Trigonal Ir2RhCo3 from first principles

The starting structure is that of Ir (Fm-3m), with 1/2 of the Ir replaced by Co and 1/6 of the Ir replaced by Rh in one ordered arrangement.

We optimised the atoms and lattice with plane-wave PBEsol, keeping the symmetry. We then ran the hybrid HSE06 on the result. For comparison we relaxed it with the machine-learned potential MACE-MPA-0 and r2SCAN.

Computing times, on virtual CPUs of a shared AMD EPYC server
Method | k-points | One run
PBEsol | 17×17×3 | 79 s on 1 CPU
r2SCAN | 17×17×3 | 1.8 min on 1 CPU
HSE06 | 16×16×3 | 69 s on 16 CPUs
MACE-MPA-0 | n/a | under 1 s on 1 CPU
PBEsol+DMFT (w2dynamics) | 14×14×4 | not given
One run is the wall time to compute the 6-atom cell from scratch, at fixed geometry with those k-points, plus any analysis of its bands, orbitals and charges, which differs between methods. DMFT's k-points and times are for primitive cells, which can have fewer atoms, and one run covers its bands and all the iterations of its loop.

HSE06 tends to make a metal's bands too wide and its moments too large, so a GGA is often nearer to measurement. The density of states is a broadened average over interpolated bands, and can be 20% or more from the value at the Fermi level itself. Bulk Ir2RhCo3 was computed with parallel spins. At its relaxed geometry under PBEsol, the lower of two antiparallel starts ends within 15 meV per magnetic atom, so the true order is left open.

The crystal is trigonal (P3m1). Its primitive cell in extended XYZ format, in Å:
6
Lattice="2.631 0 0 -1.3155 2.2785 0 0 0 12.4506" pbc="T T T"
Co 0 0 0.164
Co 0 1.519 2.07
Co 1.315 0.759 3.984
Rh 1.315 0.759 10.541
Ir 0 0 6.06
Ir 0 1.519 8.307

At 0 K, PBEsol finds no imaginary vibration at the zone centre. In PBEsol it is unstable against its elements.

Formation energy (eV/atom): PBEsol gives 0.089, MACE-MPA-0 gives 0.084, r2SCAN gives 0.061
Spin moment per atom (μB): PBEsol gives 0.87, HSE06 gives 1.10, r2SCAN gives 1.08
Volume per atom (Å³): PBEsol gives 12.44, MACE-MPA-0 gives 13.00, r2SCAN gives 12.75
Bulk modulus (GPa): PBEsol gives 285, MACE-MPA-0 gives 267, r2SCAN gives 256
Density of states at E_F (states/eV per atom): PBEsol gives 1.18, HSE06 gives 0.51, r2SCAN gives 0.94
Shear modulus (GPa): PBEsol gives 158, MACE-MPA-0 gives 128, r2SCAN gives 143

It has no band gap in PBEsol, and the states at the Fermi level are mainly Co d and Ir d. It has none in HSE06 either. Dynamical mean-field theory (PBEsol+DMFT in w2dynamics; U = 7.3 eV and J = 0.88 eV on Co d; U = 4.5 eV and J = 0.67 eV on Rh d) describes the paramagnet at 600 K. Such results depend on U and J. The paramagnet is a Fermi liquid. It has a mass enhancement of 2.1 and unscreened d moments of up to 1.0 μB.